Trigonal Y2SbSe from first principles

Y2SbSe was built from Sc2SbSe (R-3m) by replacing Sc by Y.

Method
Structure relaxed by PBEsol in our DFT code. Relaxed separately: the hybrid HSE06 (our DFT code), the machine-learned potential PET-OMat-S and r2SCAN (our DFT code).

Computing times, on virtual CPUs of a shared AMD EPYC server
Method | k-points | One run
PBEsol (our DFT code) | 11×11×11 | 35 s on 1 CPU
r2SCAN (our DFT code) | 11×11×11 | 61 s on 1 CPU
mBEEF (VASP) | 11×11×11 | not given
HSE06 (our DFT code) | 9×9×9 | 1.9 min on 8 CPUs
PET-OMat-S | n/a | under 1 s on 1 CPU
One run is the wall time to compute the 4-atom cell from scratch, at fixed geometry with those k-points, plus any analysis of its bands, orbitals and charges, which differs between methods.

The Fermi velocity is from interpolated bands, which at times puts it 10 to 20% too low. HSE06 tends to make a metal's bands too wide and its moments too large, so a GGA is often nearer to measurement. The density of states is a broadened average over interpolated bands, and can be 20% or more from the value at the Fermi level itself.

Structure
Trigonal, R-3m (No. 166, hexagonal axes), with a = 4.183 Å, c = 20.433 Å
Y 6c (0, 0, 0.2457)
Se 3b (0, 0, 1/2)
Sb 3a (0, 0, 0)

Stability
At 0 K, PBEsol finds no imaginary vibration at the zone centre.

Properties
Property | PBEsol | HSE06 | PET-OMat-S | r2SCAN
Formation energy (eV/atom) | −1.539 | −1.701 | −1.478 | −1.729
Volume per atom (Å³) | 25.80 | 26.60 | 26.96 | 26.88
Bulk modulus (GPa) | n/a | n/a | 68 | 71
Density of states at E_F (states/eV per atom) | 0.38 | 0.33 | n/a | 0.37
Shear modulus (GPa) | n/a | n/a | 34 | 44
Debye temperature from elasticity (K) | n/a | n/a | 268 | 302
Highest phonon at Γ (cm⁻¹) | 195 | n/a | 181 | 188
Mean Fermi velocity (10⁵ m/s) | 6.3 | 7.3 | n/a | 6.7

It has no band gap in PBEsol, and the states at the Fermi level are mainly Y d. It has none in HSE06 either.